Relaxed structures: Pb3ZrTi2O9

In Pb3ZrTi2O9, one O atom in 18 (site 3 of 6) was replaced by N or Cl. All runs used one cell of 30 atoms, in which the atoms and the lattice relaxed.

Pb3ZrTi2O9 (Pmm2), relaxed in LDA (VASP):
{"group": "Pmm2", "cell": {"a": 3.938, "b": 11.716, "c": 4.188}, "sites": [["O", "1a", 0, 0, 0.4727], ["O", "1c", 0.5, 0, 0.0346], ["O", "1d", 0.5, 0.5, 0.4883], ["O", "2g", 0, 0.3377, 0.4991], ["O", "2h", 0.5, 0.1772, 0.4919], ["O", "2h", 0.5, 0.3375, 0.0018], ["Pb", "1b", 0, 0.5, 0.1215], ["Pb", "2g", 0, 0.1758, 0.1212], ["Ti", "2h", 0.5, 0.338, 0.5792], ["Zr", "1c", 0.5, 0, 0.567]]}

N substituting for O (site 3 of 6) in Pb3ZrTi2O9 (Pmm2), 1 in 18, spin-polarized, relaxed in LDA (VASP):
{"group": "Amm2", "cell": {"a": 11.657, "b": 7.825, "c": 8.573}, "sites": [["N", "2a", 0, 0, 0.7305], ["O", "2a", 0, 0, 0.231], ["O", "2b", 0.5, 0, 0.0064], ["O", "2b", 0.5, 0, 0.5094], ["O", "4c", 0.1776, 0, 0.0102], ["O", "4c", 0.1779, 0, 0.4986], ["O", "4c", 0.3326, 0, 0.7556], ["O", "4c", 0.3414, 0, 0.2498], ["O", "4d", 0, 0.2485, 0.5133], ["O", "8f", 0.338, 0.2487, 0.5024], ["Pb", "4e", 0.5, 0.2492, 0.6856], ["Pb", "8f", 0.1746, 0.2403, 0.6879], ["Ti", "4c", 0.3369, 0, 0.9623], ["Ti", "4c", 0.3389, 0, 0.4547], ["Zr", "2a", 0, 0, 0.4593], ["Zr", "2a", 0, 0, 0.9717]]}

Cl substituting for O (site 3 of 6) in Pb3ZrTi2O9 (Pmm2), 1 in 18, spin-polarized, relaxed in LDA (VASP):
{"group": "Amm2", "cell": {"a": 11.633, "b": 7.804, "c": 9.218}, "sites": [["Cl", "2a", 0, 0, 0.7555], ["O", "2a", 0, 0, 0.2444], ["O", "2b", 0.5, 0, 0.0048], ["O", "2b", 0.5, 0, 0.5034], ["O", "4c", 0.1773, 0, 0.506], ["O", "4c", 0.179, 0, 0.017], ["O", "4c", 0.3352, 0, 0.7592], ["O", "4c", 0.3412, 0, 0.254], ["O", "4d", 0, 0.243, 0.5239], ["O", "8f", 0.3385, 0.2488, 0.4977], ["Pb", "4e", 0.5, 0.2499, 0.6669], ["Pb", "8f", 0.1936, 0.2435, 0.6755], ["Ti", "4c", 0.3391, 0, 0.9512], ["Ti", "4c", 0.3403, 0, 0.4451], ["Zr", "2a", 0, 0, 0.0263], ["Zr", "2a", 0, 0, 0.4555]]}
